Crystal record: Pb4O2TeSe (Amm2)

Pb4O2TeSe was modelled from Sr2OTe (Cmcm) by replacing 50% of the Te by Se in an ordered pattern, then replacing Sr by Pb.

We optimised the atoms and lattice with plane-wave r2SCAN in VASP, keeping the symmetry. We then ran the hybrid HSE06 (VASP) on the result. For comparison we relaxed it with PBEsol (VASP) and the machine-learned potential MACE-MPA-0.

Computing times, on virtual CPUs of a shared AMD EPYC server
Method | k-points | One run
r2SCAN (VASP) | 7×7×4 | 4 min on 8 CPUs
PBEsol (VASP) | 7×7×4 | 2.8 min on 4 CPUs
r2SCAN+rVV10 (VASP) | 7×7×4 | 12 min on 2 CPUs
HSE06 (VASP) | 4×4×2 | 10 min on 16 CPUs
MACE-MPA-0 | n/a | under 1 s on 1 CPU
One run is the wall time to compute the 8-atom cell from scratch, at fixed geometry with those k-points, plus any analysis of its bands, orbitals and charges, which differs between methods.

A machine-learned potential finds that this structure, once disturbed, distorts and gains at least 53 meV per atom. Spin-orbit coupling is left out of the properties listed below, though the crystal holds Pb and Te. Optical values are for the mean permittivity over polarisations, from direct transitions, broadened by 0.1 eV or more, and lack excitons, local fields and phonons. They have a k-mesh of their own (10×10×6), which can leave them a few per cent off. For HSE06 they come from the transitions of r2SCAN, all moved by the difference between the direct gaps, which can jump by a few tenths of an eV where that gap changes its k-point or its bands. The onset of absorption is not the band gap. In tests on known crystals, it was typically 23% too low in PBEsol and 8% too low in r2SCAN, but 9% too high with the hybrid HSE06.

The crystal is orthorhombic, Amm2 (No. 38), with a = 6.968 Å, b = 4.057 Å, c = 14.939 Å. Its sites are O 2b (1/2, 0, 0.8828), 2a (0, 0, 0.1149); Pb 4c (0.257, 0, 0.0041), 2b (1/2, 0, 0.3035), 2a (0, 0, 0.6933); Se 2b (1/2, 0, 0.6191); Te 2a (0, 0, 0.3781).

Property | r2SCAN | HSE06 | PBEsol | MACE-MPA-0
Band gap (eV) | 0.64 | 0.92 | 0.32 | n/a
Formation energy (eV/atom) | −0.748 | n/a | −0.643 | −0.726
Volume per atom (Å³) | 26.39 | n/a | 25.44 | 26.86
Onset of strong absorption (10 per μm), in eV | 1.51 | 1.84 | 1.23 | n/a
Reflectance at 589 nm (%) | 39.1 | 45.8 | 45.3 | n/a
Refractive index at 589 nm | 3.76 | 4.57 | 4.09 | n/a

In r2SCAN the gap is indirect; the valence edge is mainly O p, Se p and Pb s; the conduction edge is mainly Pb p.

At 0 K, MACE-MPA-0 finds it unstable, with imaginary vibration at the zone centre (down to 49i cm⁻¹).